Relaxed structures: Sn3GeO8

Films of Sn3GeO8 were cut with (001) or (010) faces. Each has the bulk's composition, and bare surfaces. Indices refer to the conventional cell of the ordered crystal (Immm). On the tetragonal axes of the simpler crystal in which Ge and Sn aren't told apart, (001) is of the type {110} and (010) is of the type {110}. The in-plane lattice was held at the bulk's, and all atoms relaxed.

The (001) surface of Sn3GeO8 (Immm), 10.0 Å film, relaxed in HSE06 (VASP):
36
Lattice="6.224 0 0 0 6.6067 0 0 0 22.1335" pbc="T T F"
O 1.414 3.303 6.504
O 4.81 3.303 6.504
O 3.112 1.232 7.482
O 3.112 5.375 7.482
Ge 0 3.303 7.603
Sn 3.112 3.303 7.566
O 0 1.275 7.657
O 0 5.332 7.657
Sn 1.556 0 7.839
Sn 4.668 0 7.839
O 1.495 3.303 9.001
O 4.729 3.303 9.001
O 1.675 0 9.83
O 4.549 0 9.83
Sn 0 0 11.067
Ge 3.112 0 11.067
O 3.112 1.919 11.067
O 0 1.977 11.067
Sn 1.563 3.303 11.067
Sn 4.661 3.303 11.067
O 0 4.629 11.067
O 3.112 4.688 11.067
O 1.675 0 12.304
O 4.549 0 12.304
O 1.495 3.303 13.133
O 4.729 3.303 13.133
Sn 1.556 0 14.295
Sn 4.668 0 14.295
O 0 1.275 14.476
Ge 0 3.303 14.53
O 0 5.332 14.476
Sn 3.112 3.303 14.568
O 3.112 1.232 14.651
O 3.112 5.375 14.651
O 1.414 3.303 15.629
O 4.81 3.303 15.629

The (001) surface of Sn3GeO8 (Immm), 10.0 Å film, relaxed in PBEsol (VASP):
36
Lattice="6.2703 0 0 0 6.6302 0 0 0 22.1335" pbc="T T F"
O 1.424 3.315 6.48
O 4.846 3.315 6.48
O 3.135 1.24 7.443
O 3.135 5.39 7.443
O 0 1.287 7.637
Ge 0 3.315 7.599
Sn 3.135 3.315 7.564
O 0 5.343 7.637
Sn 1.568 0 7.822
Sn 4.702 0 7.822
O 1.506 3.315 8.992
O 4.764 3.315 8.992
O 1.688 0 9.825
O 4.582 0 9.825
Sn 0 0 11.067
Ge 3.135 0 11.067
O 3.135 1.926 11.067
O 0 1.987 11.067
Sn 1.576 3.315 11.067
Sn 4.694 3.315 11.067
O 0 4.643 11.067
O 3.135 4.704 11.067
O 1.688 0 12.308
O 4.582 0 12.308
O 1.506 3.315 13.141
O 4.764 3.315 13.141
Sn 1.568 0 14.311
Sn 4.702 0 14.311
O 0 1.287 14.497
Ge 0 3.315 14.535
O 0 5.343 14.497
Sn 3.135 3.315 14.569
O 3.135 1.24 14.69
O 3.135 5.39 14.69
O 1.424 3.315 15.654
O 4.846 3.315 15.654

The (001) surface of Sn3GeO8 (Immm), 10.0 Å film, relaxed in r2SCAN (VASP):
36
Lattice="6.2536 0 0 0 6.6164 0 0 0 22.1335" pbc="T T F"
O 1.421 3.308 6.487
O 4.832 3.308 6.487
O 3.127 1.239 7.468
O 3.127 5.378 7.468
Ge 0 3.308 7.596
Sn 3.127 3.308 7.564
O 0 1.285 7.652
O 0 5.332 7.652
Sn 1.563 0 7.827
Sn 4.69 0 7.827
O 1.502 3.308 8.996
O 4.751 3.308 8.996
O 1.684 0 9.825
O 4.57 0 9.825
Sn 0 0 11.067
Ge 3.127 0 11.067
O 3.127 1.92 11.067
O 0 1.982 11.067
Sn 1.571 3.308 11.067
Sn 4.683 3.308 11.067
O 0 4.634 11.067
O 3.127 4.696 11.067
O 1.684 0 12.308
O 4.57 0 12.308
O 1.502 3.308 13.137
O 4.751 3.308 13.137
Sn 1.563 0 14.306
Sn 4.69 0 14.306
O 0 1.285 14.481
Ge 0 3.308 14.537
O 0 5.332 14.481
Sn 3.127 3.308 14.57
O 3.127 1.239 14.665
O 3.127 5.378 14.665
O 1.421 3.308 15.646
O 4.832 3.308 15.646

The (010) surface of Sn3GeO8 (Immm), 9.9 Å film, relaxed in HSE06 (VASP):
36
Lattice="6.6244 0 0 0 6.224 0 0 0 22.3166" pbc="T T F"
O 1.656 0 6.497
O 1.656 3.112 6.579
O 3.785 1.434 7.722
O 6.152 1.434 7.722
Sn 1.656 1.527 7.724
Sn 1.656 4.697 7.724
O 3.785 4.79 7.722
O 6.152 4.79 7.722
Sn 4.968 3.112 7.868
Ge 4.968 0 8.022
O 1.656 0 9.15
O 1.656 3.112 9.233
O 4.968 0 9.837
O 4.968 3.112 9.837
Sn 1.656 0 11.158
O 0.381 1.644 11.158
O 2.931 1.644 11.158
Sn 4.968 1.581 11.158
Ge 1.656 3.112 11.158
O 0.381 4.58 11.158
O 2.931 4.58 11.158
Sn 4.968 4.643 11.158
O 4.968 0 12.479
O 4.968 3.112 12.479
O 1.656 3.112 13.083
O 1.656 0 13.167
Ge 4.968 0 14.294
Sn 4.968 3.112 14.449
O 3.785 1.434 14.595
O 6.152 1.434 14.595
Sn 1.656 1.527 14.593
Sn 1.656 4.697 14.593
O 3.785 4.79 14.595
O 6.152 4.79 14.595
O 1.656 3.112 15.738
O 1.656 0 15.82

The (010) surface of Sn3GeO8 (Immm), 9.9 Å film, relaxed in PBEsol (VASP):
36
Lattice="6.646 0 0 0 6.2703 0 0 0 22.3166" pbc="T T F"
O 1.662 0 6.474
O 1.662 3.135 6.547
O 3.79 1.442 7.694
O 6.179 1.442 7.694
Sn 1.662 1.542 7.718
Sn 1.662 4.728 7.718
O 3.79 4.829 7.694
O 6.179 4.829 7.694
Sn 4.985 3.135 7.846
Ge 4.985 0 8.003
O 1.662 0 9.142
O 1.662 3.135 9.22
O 4.985 0 9.833
O 4.985 3.135 9.83
Sn 1.662 0 11.158
Sn 4.985 1.593 11.158
O 0.385 1.658 11.158
O 2.938 1.658 11.158
Ge 1.662 3.135 11.158
O 0.385 4.612 11.158
O 2.938 4.612 11.158
Sn 4.985 4.677 11.158
O 4.985 0 12.484
O 4.985 3.135 12.487
O 1.662 3.135 13.097
O 1.662 0 13.175
Ge 4.985 0 14.314
Sn 4.985 3.135 14.47
O 3.79 1.442 14.623
O 6.179 1.442 14.623
Sn 1.662 1.542 14.598
Sn 1.662 4.728 14.598
O 3.79 4.829 14.623
O 6.179 4.829 14.623
O 1.662 0 15.843
O 1.662 3.135 15.769

The (010) surface of Sn3GeO8 (Immm), 9.9 Å film, relaxed in r2SCAN (VASP):
36
Lattice="6.6345 0 0 0 6.2536 0 0 0 22.3166" pbc="T T F"
O 1.659 0 6.48
O 1.659 3.127 6.559
O 3.784 1.438 7.711
O 6.167 1.438 7.711
Sn 1.659 1.536 7.718
Sn 1.659 4.718 7.718
O 3.784 4.815 7.711
O 6.167 4.815 7.711
Sn 4.976 3.127 7.851
Ge 4.976 0 8.013
O 1.659 0 9.145
O 1.659 3.127 9.226
O 4.976 0 9.835
O 4.976 3.127 9.83
Sn 1.659 0 11.158
Sn 4.976 1.59 11.158
O 0.383 1.653 11.158
O 2.935 1.653 11.158
Ge 1.659 3.127 11.158
O 0.383 4.6 11.158
O 2.935 4.6 11.158
Sn 4.976 4.664 11.158
O 4.976 0 12.482
O 4.976 3.127 12.486
O 1.659 3.127 13.091
O 1.659 0 13.172
Ge 4.976 0 14.304
Sn 4.976 3.127 14.466
O 3.784 1.438 14.605
O 6.167 1.438 14.605
Sn 1.659 1.536 14.598
Sn 1.659 4.718 14.598
O 3.784 4.815 14.605
O 6.167 4.815 14.605
O 1.659 0 15.837
O 1.659 3.127 15.758
